Relaxed structures: MnCoNi6

A uniaxial stress strained MnCoNi6 along [110]. Positive strain is tensile. The atoms and the rest of the lattice relaxed, so that the only stress is the imposed one.

MnCoNi6 (P4/mmm), -1% uniaxial strain along [110], spin-polarized, relaxed in PBEsol (VASP):
{"group": "Cmmm", "cell": {"a": 4.88, "b": 4.928, "c": 7.043}, "sites": [["Co", "2a", 0, 0, 0], ["Mn", "2d", 0, 0, 0.5], ["Ni", "2b", 0, 0.5, 0], ["Ni", "2c", 0, 0.5, 0.5], ["Ni", "8m", 0.25, 0.25, 0.2445]]}

MnCoNi6 (P4/mmm), -2% uniaxial strain along [110], spin-polarized, relaxed in PBEsol (VASP):
{"group": "Cmmm", "cell": {"a": 4.831, "b": 4.926, "c": 7.083}, "sites": [["Co", "2a", 0, 0, 0], ["Mn", "2d", 0, 0, 0.5], ["Ni", "2b", 0, 0.5, 0], ["Ni", "2c", 0, 0.5, 0.5], ["Ni", "8m", 0.25, 0.25, 0.2446]]}

MnCoNi6 (P4/mmm), -3% uniaxial strain along [110], spin-polarized, relaxed in PBEsol (VASP):
{"group": "Cmmm", "cell": {"a": 4.781, "b": 4.925, "c": 7.122}, "sites": [["Co", "2a", 0, 0, 0], ["Mn", "2d", 0, 0, 0.5], ["Ni", "2b", 0, 0.5, 0], ["Ni", "2c", 0, 0.5, 0.5], ["Ni", "8m", 0.25, 0.25, 0.2447]]}

MnCoNi6 (P4/mmm), -3% uniaxial strain along [110], other dimensions held, spin-polarized, relaxed in PBEsol (VASP):
{"group": "Cmmm", "cell": {"a": 4.781, "b": 4.929, "c": 7.003}, "sites": [["Co", "2a", 0, 0, 0], ["Mn", "2d", 0, 0, 0.5], ["Ni", "2b", 0, 0.5, 0], ["Ni", "2c", 0, 0.5, 0.5], ["Ni", "8m", 0.25, 0.25, 0.2449]]}
